Trigonal Sr2OsGa from first principles

This crystal was derived from Sr2RuGa (R3m) by replacing Ru by Os.

How was it computed?
The geometry is from r2SCAN (our DFT code, 500 eV cutoff) under symmetry constraints. Values from the hybrid HSE06 (our DFT code) follow a separate relaxation.

Computing times, on virtual CPUs of a shared AMD EPYC server
Method | k-points | One run
r2SCAN (our DFT code) | 10×10×10 | 94 s on 1 CPU
r2SCAN+SOC (our DFT code) | 10×10×10 | 2.3 min on 2 CPUs
HSE06 (our DFT code) | 8×8×8 | 75 s on 6 CPUs
One run is the wall time to compute the 4-atom cell from scratch, at fixed geometry with those k-points, plus any analysis of its bands, orbitals and charges, which differs between methods.

The plasma energy is the unscreened one, from the bands' slopes on the Fermi surface, which was sampled on a fine grid of its own, and not on the k-mesh. It is not the plasmon's energy, which is shifted by transitions between bands. Among metals that have been measured, Drude fits to optical data mostly come within 10% of such values for simple and noble metals. They are up to about 40% lower for transition metals and their compounds, and lower still for strongly correlated ones. The mean over directions is a root mean square. Spin-orbit coupling can matter with Os: in tests on metals with 5d elements, it lowered the plasma energy by 5% typically and 17% at most. The resistivity is only the part that phonons cause in a perfect, ordered crystal, by the Boltzmann equation with harmonic phonons and no thermal expansion. In tests, half of 74 compounds measured 1.1 to 2 times r2SCAN's value, or 1.2 to 2.1 times PBEsol's, in part from their defects. A quarter measured more, carbides often several times as much, and a few about a third less than was computed. Spin-orbit coupling is left out, and can matter with Os: in tests with Ta, W, Re, Ir and Pt, leaving it out put the resistivity 4 to 36% low. The mean over directions is the inverse of the mean conductivity, and is near a polycrystal's value. HSE06 tends to make a metal's bands too wide and its moments too large, so a GGA is often nearer to measurement.

Where are the atoms?
Trigonal, R3m (No. 160, hexagonal axes), with a = 4.287 Å, c = 25.032 Å
Ga 3a (0, 0, 0.2482)
Sr 3a (0, 0, 0.9985), 3a (0, 0, 0.8314)
Os 3a (0, 0, 0.5817)

What does the calculation predict?
Formation energy (eV/atom): r2SCAN gives −0.093, HSE06 gives −0.010
Volume per atom (Å³): r2SCAN gives 33.20, HSE06 gives 33.44
Resistivity from phonons at 300 K (mean over directions), in μΩ cm: r2SCAN gives 23.9
Drude plasma energy (mean over directions), in eV: r2SCAN gives 3.27

It has no band gap in r2SCAN. It has none in HSE06 either. GAM in the program VASP disagrees on the formation energy, giving 0.297 eV/atom.

What is known of its stability?
At 0 K, r2SCAN finds no imaginary vibration in a supercell of 256 atoms, though the machine-learned potential SevenNet-l3i5 finds almost no stiffness against one strain.